Relaxed structures: Al4Zr2C5

One point defect at a time was put into Al4Zr2C5: C vacancy (next to 3 Al and 3 Zr); C vacancy (next to 5 Al); Zr vacancy. The perfect cell has 33 atoms. Its lattice was held, and the atoms relaxed.

A neutral C vacancy (next to 3 Al and 3 Zr) in Al4Zr2C5 (R-3m), 33-atom cell, relaxed in PBEsol (Quantum ESPRESSO):
32
Lattice="4.9951 2.8839 0 0 5.7678 0 -1.665 0.9613 13.6069" pbc="T T T"
Al 0 3.845 0.873
Al 3.33 3.846 0.873
Al 1.665 6.729 0.915
C -0.001 1.923 1.245
C 1.665 4.804 1.245
C 3.332 7.692 1.245
Al -0.132 1.999 3.145
Al 1.665 4.654 3.145
Al 3.462 7.767 3.145
C 0 3.845 4.091
C 3.33 3.845 4.091
Zr 1.665 2.968 5.536
Zr -0.073 5.726 5.536
Zr 3.403 5.726 5.536
C -0.004 1.925 6.797
C 1.665 4.802 6.797
C 3.334 7.693 6.797
Zr 1.665 6.729 8.127
Zr 0 3.845 8.18
Zr 3.33 3.845 8.18
C 1.665 2.885 9.55
C -0.001 5.767 9.55
C 3.331 5.767 9.551
Al 0.005 1.92 10.422
Al 1.665 4.813 10.422
Al 3.325 7.687 10.422
C 0.001 1.922 12.365
C 1.665 4.807 12.364
C 3.33 7.69 12.364
Al 1.661 2.882 12.642
Al 0 5.772 12.642
Al 3.335 5.765 12.642

A neutral C vacancy (next to 5 Al) in Al4Zr2C5 (R-3m), 33-atom cell, relaxed in PBEsol (Quantum ESPRESSO):
32
Lattice="4.9951 2.8839 0 0 5.7678 0 -1.665 0.9613 13.6069" pbc="T T T"
Al 3.33 3.845 0.934
Al 1.665 6.729 0.934
C 0 1.934 1.198
C 1.655 4.801 1.198
C 3.34 7.685 1.198
Al 0 3.845 1.41
Al 0 1.861 3.2
Al 1.718 4.837 3.2
Al 3.277 7.721 3.2
C 0 3.845 3.887
C 3.33 3.845 4.017
C 1.665 6.729 4.017
Zr 1.666 2.883 5.464
Zr -0.001 5.766 5.463
Zr 3.331 5.77 5.463
C 0 1.922 6.782
C 1.666 4.807 6.782
C 3.33 7.691 6.778
Zr 0.002 3.844 8.095
Zr 3.33 3.848 8.106
Zr 1.662 6.728 8.106
C 1.676 2.877 9.575
C -0.01 5.762 9.574
C 3.33 5.78 9.574
Al 3.332 7.689 10.343
Al 0 1.924 10.388
Al 1.664 4.806 10.388
C 0 1.923 12.358
C 1.665 4.807 12.358
Al 1.695 2.867 12.72
Al -0.03 5.751 12.721
Al 3.33 5.802 12.721

A neutral Zr vacancy in Al4Zr2C5 (R-3m), 33-atom cell, relaxed in PBEsol (Quantum ESPRESSO):
32
Lattice="4.9951 2.8839 0 0 5.7678 0 -1.665 0.9613 13.6069" pbc="T T T"
Al 3.33 3.826 0.976
Al 0.017 3.855 0.976
Al 1.648 6.739 0.977
C -0.018 1.933 1.269
C 1.683 4.817 1.269
C 3.33 7.67 1.269
Al -0.105 1.983 3.257
Al 1.77 4.867 3.257
Al 3.33 7.569 3.257
C 3.33 3.753 4.028
C 0.08 3.891 4.028
C 1.585 6.775 4.028
Zr 1.665 2.884 5.405
Zr 0 5.768 5.405
C 0.104 1.863 6.854
C 1.561 4.746 6.853
C 3.33 7.811 6.853
Zr -0.029 3.829 8.072
Zr 3.33 3.879 8.072
Zr 1.694 6.713 8.074
C 1.665 2.883 9.52
C 0.001 5.768 9.52
C 3.329 5.769 9.497
Al 0.016 1.913 10.391
Al 1.645 4.791 10.391
Al 3.333 7.715 10.391
C -0.008 1.927 12.356
C 1.666 4.8 12.356
C 3.337 7.693 12.356
Al 1.665 2.874 12.698
Al 0.008 5.772 12.698
Al 3.322 5.773 12.698
